Trigonal MgYRh2Ga2 from first principles

This crystal was derived from MgYRh2Ge2 (P-3m1) by replacing Ge by Ga.

r2SCAN: meta-GGA DFT (our DFT code), gave the structure
HSE06: hybrid DFT (our DFT code), relaxed for itself
PBEsol: plane-wave DFT (our DFT code), relaxed for itself
MACE-MPA-0: machine-learned potential, relaxed for itself

Computing times, on virtual CPUs of a shared AMD EPYC server
Method | k-points | One run
r2SCAN (our DFT code) | 11×11×6 | 66 s on 1 CPU
PBEsol (our DFT code) | 11×11×6 | 42 s on 1 CPU
r2SCAN+SOC (our DFT code) | 11×11×6 | 50 s on 2 CPUs
MS0 (VASP) | 11×11×6 | not given
HSE06 (our DFT code) | 9×9×5 | 31 s on 6 CPUs
MACE-MPA-0 | n/a | under 1 s on 1 CPU
PBEsol+DMFT (w2dynamics) | 10×10×6 | not given
One run is the wall time to compute the 6-atom cell from scratch, at fixed geometry with those k-points, plus any analysis of its bands, orbitals and charges, which differs between methods. DMFT's k-points and times are for primitive cells, which can have fewer atoms, and one run covers its bands and all the iterations of its loop.

HSE06 tends to make a metal's bands too wide and its moments too large, so a GGA is often nearer to measurement. The density of states is a broadened average over interpolated bands, and can be 20% or more from the value at the Fermi level itself.

{"space_group": "P-3m1 (No. 164)", "abc_angstrom": [4.287, 4.287, 6.626], "angles": [90, 90, 120], "sites": [["Mg", "1b", 0, 0, 0.5], ["Ga", "2d", 0.6667, 0.3333, 0.2755], ["Y", "1a", 0, 0, 0], ["Rh", "2d", 0.3333, 0.6667, 0.3373]]}

At 0 K, PBEsol finds no imaginary vibration at the zone centre.

Property | r2SCAN | HSE06 | PBEsol | MACE-MPA-0
Formation energy (eV/atom) | −0.795 | −0.889 | −0.727 | −0.744
Volume per atom (Å³) | 17.57 | 17.57 | 17.18 | 18.07
Bulk modulus (GPa) | 109 | 107 | 109 | 89
Density of states at E_F (states/eV per atom) | 0.31 | 0.24 | 0.33 | n/a
Shear modulus (GPa) | 56 | 55 | 55 | 39
Debye temperature from elasticity (K) | 354 | 353 | 350 | 301
Highest phonon at Γ (cm⁻¹) | n/a | 307 | 305 | 270

It has no band gap in r2SCAN, and the states at the Fermi level are mainly Rh d, Ga p and Y d. It has none in HSE06 either. Dynamical mean-field theory (PBEsol+DMFT in w2dynamics; U = 4.5 eV and J = 0.67 eV on Rh d) describes the paramagnet at 600 K. Such results depend on U and J. The paramagnet is a Fermi liquid. It has a mass enhancement of 1.0 and no large unscreened d moment.